Relaxed structures: SnS2

In SnS2, one Sn atom in 8 was replaced by Si, Pd or Hf. All runs used one cell of 24 atoms, in which the atoms and the lattice relaxed.

Si substituting for Sn in SnS2 (P63mc), 1 in 8, relaxed in r2SCAN+rVV10:
{"group": "P3m1", "cell": {"a": 7.233, "c": 11.95}, "sites": [["S", "1a", 0, 0, 0.3768], ["S", "1b", "1/3", "2/3", 0.1221], ["S", "1b", "1/3", "2/3", 0.6244], ["S", "1c", "2/3", "1/3", 0.8778], ["S", "3d", 0.0004, 0.5002, 0.376], ["S", "3d", 0.1539, 0.3079, 0.8835], ["S", "3d", 0.3079, 0.154, 0.1167], ["S", "3d", 0.334, 0.167, 0.6236], ["Si", "1a", 0, 0, 0], ["Sn", "1c", "2/3", "1/3", 0.4994], ["Sn", "3d", 0.1666, 0.3332, 0.5001], ["Sn", "3d", 0.5, 0, 0]]}

Si substituting for Sn in SnS2 (P63mc), 1 in 8, relaxed in rVV10:
{"group": "P3m1", "cell": {"a": 7.381, "c": 11.741}, "sites": [["S", "1a", 0, 0, 0.3728], ["S", "1b", "1/3", "2/3", 0.1262], ["S", "1b", "1/3", "2/3", 0.6295], ["S", "1c", "2/3", "1/3", 0.8734], ["S", "3d", 0.0006, 0.5003, 0.3715], ["S", "3d", 0.1531, 0.3063, 0.8794], ["S", "3d", 0.3064, 0.1532, 0.1206], ["S", "3d", 0.3345, 0.1672, 0.6281], ["Si", "1a", 0, 0, 0.9999], ["Sn", "1c", "2/3", "1/3", 0.499], ["Sn", "3d", 0.1666, 0.3332, 0.5003], ["Sn", "3d", 0.5, 0, 0.9997]]}

Pd substituting for Sn in SnS2 (P63mc), 1 in 8, relaxed in r2SCAN+rVV10:
{"group": "P3m1", "cell": {"a": 7.284, "c": 11.81}, "sites": [["Pd", "1a", 0, 0, 0.9999], ["S", "1a", 0, 0, 0.3752], ["S", "1b", "1/3", "2/3", 0.1251], ["S", "1b", "1/3", "2/3", 0.6246], ["S", "1c", "2/3", "1/3", 0.8759], ["S", "3d", 0.1576, 0.3152, 0.8832], ["S", "3d", 0.3142, 0.1571, 0.1172], ["S", "3d", 0.3331, 0.1665, 0.6242], ["S", "3d", 0.5002, 0.0004, 0.3752], ["Sn", "1c", "2/3", "1/3", 0.5002], ["Sn", "3d", 0.0001, 0.5001, 0.0003], ["Sn", "3d", 0.1663, 0.3326, 0.4996]]}

Pd substituting for Sn in SnS2 (P63mc), 1 in 8, relaxed in rVV10:
{"group": "P3m1", "cell": {"a": 7.442, "c": 11.566}, "sites": [["Pd", "1a", 0, 0, 0.9995], ["S", "1a", 0, 0, 0.3705], ["S", "1b", "1/3", "2/3", 0.1296], ["S", "1b", "1/3", "2/3", 0.63], ["S", "1c", "2/3", "1/3", 0.8711], ["S", "3d", 0.1575, 0.3149, 0.8787], ["S", "3d", 0.3135, 0.1568, 0.1213], ["S", "3d", 0.3331, 0.1666, 0.6292], ["S", "3d", 0.5003, 0.0006, 0.3706], ["Sn", "1c", "2/3", "1/3", 0.5002], ["Sn", "3d", 0.0001, 0.5001, 0.0001], ["Sn", "3d", 0.1661, 0.3322, 0.4997]]}

Hf substituting for Sn in SnS2 (P63mc), 1 in 8, relaxed in r2SCAN+rVV10:
{"group": "P3m1", "cell": {"a": 7.322, "c": 11.951}, "sites": [["Hf", "1a", 0, 0, 0.999], ["S", "1a", 0, 0, 0.3781], ["S", "1b", "1/3", "2/3", 0.1216], ["S", "1b", "1/3", "2/3", 0.6225], ["S", "1c", "2/3", "1/3", 0.8786], ["S", "3d", 0.0003, 0.5002, 0.3774], ["S", "3d", 0.1663, 0.3325, 0.8774], ["S", "3d", 0.3318, 0.1659, 0.1224], ["S", "3d", 0.3339, 0.1669, 0.6226], ["Sn", "1c", "2/3", "1/3", 0.4995], ["Sn", "3d", 0.1668, 0.3336, 0.5002], ["Sn", "3d", 0.5001, 0.0003, 0.0002]]}

Hf substituting for Sn in SnS2 (P63mc), 1 in 8, relaxed in rVV10:
{"group": "P3m1", "cell": {"a": 7.47, "c": 11.759}, "sites": [["Hf", "1a", 0, 0, 0.999], ["S", "1a", 0, 0, 0.3742], ["S", "1b", "1/3", "2/3", 0.126], ["S", "1b", "1/3", "2/3", 0.6269], ["S", "1c", "2/3", "1/3", 0.8742], ["S", "3d", 0.0007, 0.5003, 0.3729], ["S", "3d", 0.1649, 0.3298, 0.8739], ["S", "3d", 0.3294, 0.1647, 0.1262], ["S", "3d", 0.3344, 0.1672, 0.6269], ["Sn", "1c", "2/3", "1/3", 0.4988], ["Sn", "3d", 0.1669, 0.3339, 0.5003], ["Sn", "3d", 0.5002, 0.0004, 0.0002]]}
